Crystal record: Mo5Ir (Cmmm)

Mo5Ir was built from Nb5Ir (Cmmm) by replacing Nb by Mo.

Method
The geometry is from r2SCAN (500 eV cutoff) under symmetry constraints. Values from the hybrid HSE06, PBEsol and the machine-learned potential PET-OMat-S follow a separate relaxation.

Computing times, on virtual CPUs of a shared AMD EPYC server
Method | k-points | One run
r2SCAN | 10×10×9 | 90 s on 1 CPU
PBEsol | 10×10×9 | 58 s on 1 CPU
r2SCAN+SOC | 10×10×9 | 98 s on 2 CPUs
HSE06 | 8×8×7 | 44 s on 6 CPUs
PET-OMat-S | n/a | under 1 s on 1 CPU
One run is the wall time to compute the 6-atom cell from scratch, at fixed geometry with those k-points, plus any analysis of its bands, orbitals and charges, which differs between methods.

HSE06 tends to make a metal's bands too wide and its moments too large, so a GGA is often nearer to measurement. The density of states is a broadened average over interpolated bands, and can be 20% or more from the value at the Fermi level itself.

Structure
The crystal is orthorhombic, Cmmm (No. 65), with a = 4.457 Å, b = 9.372 Å, c = 4.447 Å. Its sites are Mo 2a (0, 0, 0), 4i (0, 0.328, 0), 4j (0, 0.173, 1/2); Ir 2c (0, 1/2, 1/2).

Properties
Formation energy (eV/atom): r2SCAN gives 0.085, HSE06 gives 0.100, PBEsol gives 0.092, PET-OMat-S gives 0.071
Volume per atom (Å³): r2SCAN gives 15.48, HSE06 gives 15.26, PBEsol gives 15.19, PET-OMat-S gives 15.65
Bulk modulus (GPa): PBEsol gives 288, PET-OMat-S gives 250
Density of states at E_F (states/eV per atom): r2SCAN gives 1.05, HSE06 gives 0.74, PBEsol gives 1.13
Shear modulus (GPa): PBEsol gives 99, PET-OMat-S gives 86
Debye temperature from elasticity (K): PBEsol gives 385, PET-OMat-S gives 360
Highest phonon at Γ (cm⁻¹): r2SCAN gives 255, HSE06 gives 273, PBEsol gives 243, PET-OMat-S gives 237

It has no band gap in r2SCAN, and the states at the Fermi level are mainly Mo d and Ir d. It has none in HSE06 either.

Stability
At 0 K, r2SCAN finds no imaginary vibration at the zone centre, though PET-OMat-S finds it unstable, with imaginary vibration in a supercell of 48 atoms (down to 55i cm⁻¹). In r2SCAN it is unstable against its elements.